Relaxed structures: HfRu2FeC

One point defect at a time was put into HfRu2FeC: Fe vacancy; Ru vacancy. The perfect cell has 30 atoms. Its lattice was held, and the atoms relaxed.

HfRu2FeC (P4/mmm), relaxed in r2SCAN:
{"group": "P4/mmm", "cell": {"a": 4.054, "c": 3.834}, "sites": [["C", "1d", 0.5, 0.5, 0.5], ["Fe", "1c", 0.5, 0.5, 0], ["Hf", "1a", 0, 0, 0], ["Ru", "2e", 0, 0.5, 0.5]]}

A neutral Fe vacancy in HfRu2FeC (P4/mmm), 30-atom cell, spin-polarized, relaxed in r2SCAN:
{"group": "C2/m", "cell": {"a": 11.16, "b": 8.108, "c": 8.674, "beta": 105.54}, "sites": [["C", "4i", 0.0762, 0.5, 0.3486], ["C", "4i", 0.085, 0, 0.3341], ["C", "4i", 0.2477, 0.5, 0.0021], ["Fe", "2c", 0, 0, 0.5], ["Fe", "4i", 0.1698, 0.5, 0.1735], ["Fe", "4i", 0.1714, 0, 0.1685], ["Hf", "4g", 0, 0.2347, 0], ["Hf", "8j", 0.1548, 0.2682, 0.6576], ["Ru", "4e", 0.25, 0.25, 0], ["Ru", "4i", 0.0744, 0.5, 0.8468], ["Ru", "4i", 0.0865, 0, 0.823], ["Ru", "4i", 0.2445, 0, 0.5109], ["Ru", "8j", 0.0897, 0.2515, 0.3275]]}

A neutral Fe vacancy in HfRu2FeC (P4/mmm), 30-atom cell, spin-polarized, relaxed in PBEsol:
{"group": "C2/m", "cell": {"a": 11.109, "b": 8.061, "c": 8.641, "beta": 105.68}, "sites": [["C", "4i", 0.0768, 0.5, 0.3477], ["C", "4i", 0.0845, 0, 0.3337], ["C", "4i", 0.2481, 0.5, 0.0021], ["Fe", "2c", 0, 0, 0.5], ["Fe", "4i", 0.1694, 0.5, 0.1732], ["Fe", "4i", 0.1697, 0, 0.1666], ["Hf", "4g", 0, 0.2474, 0], ["Hf", "8j", 0.162, 0.2559, 0.6637], ["Ru", "4e", 0.25, 0.25, 0], ["Ru", "4i", 0.0778, 0.5, 0.8392], ["Ru", "4i", 0.0828, 0, 0.8309], ["Ru", "4i", 0.2471, 0, 0.5065], ["Ru", "8j", 0.0885, 0.2514, 0.3287]]}

A neutral Ru vacancy in HfRu2FeC (P4/mmm), 30-atom cell, spin-polarized, relaxed in r2SCAN:
{"group": "C2/m", "cell": {"a": 11.16, "b": 8.108, "c": 8.674, "beta": 105.54}, "sites": [["C", "2a", 0, 0, 0], ["C", "2b", 0, 0.5, 0], ["C", "4i", 0.1476, 0.5, 0.6445], ["C", "4i", 0.1679, 0, 0.665], ["Fe", "4i", 0.0854, 0, 0.8317], ["Fe", "4i", 0.0913, 0.5, 0.8378], ["Fe", "4i", 0.2434, 0, 0.4937], ["Hf", "4e", 0.25, 0.25, 0], ["Hf", "8j", 0.079, 0.258, 0.3395], ["Ru", "2c", 0, 0, 0.5], ["Ru", "4g", 0, 0.2498, 0], ["Ru", "4i", 0.1624, 0.5, 0.1721], ["Ru", "4i", 0.1648, 0, 0.1752], ["Ru", "8j", 0.1735, 0.2534, 0.6679]]}

A neutral Ru vacancy in HfRu2FeC (P4/mmm), 30-atom cell, spin-polarized, relaxed in PBEsol (doubtful):
{"group": "C2/m", "cell": {"a": 11.109, "b": 8.061, "c": 8.641, "beta": 105.68}, "sites": [["C", "2a", 0, 0, 0], ["C", "2b", 0, 0.5, 0], ["C", "4i", 0.1476, 0.5, 0.6468], ["C", "4i", 0.1673, 0, 0.6654], ["Fe", "4i", 0.0845, 0, 0.8323], ["Fe", "4i", 0.0908, 0.5, 0.8382], ["Fe", "4i", 0.2443, 0, 0.4943], ["Hf", "4e", 0.25, 0.25, 0], ["Hf", "8j", 0.0786, 0.2592, 0.3395], ["Ru", "2c", 0, 0, 0.5], ["Ru", "4g", 0, 0.2503, 0], ["Ru", "4i", 0.1633, 0.5, 0.1705], ["Ru", "4i", 0.1656, 0, 0.1742], ["Ru", "8j", 0.174, 0.2525, 0.6696]]}
